Relaxed structures: TlSe

Films of TlSe with (101) faces were cut to different thicknesses. Each has the bulk's composition, and bare surfaces. The in-plane lattice was held at the bulk's, and all atoms relaxed.

The (101) surface of TlSe (I4/mcm), 5.2 Å film, relaxed in LDA (GPAW):
8
Lattice="6.4948 0.0002 0 -1.8121 6.2368 0 0 0 16.2505" pbc="T T F"
Se 2.696 4.998 6.159
Tl -0.312 5.494 6.391
Se -0.493 2.505 7.449
Tl 3.448 3.226 7.901
Tl 4.859 0.29 8.35
Se 2.305 1.011 8.801
Tl 0.312 4.258 9.859
Se 3.799 4.754 10.092
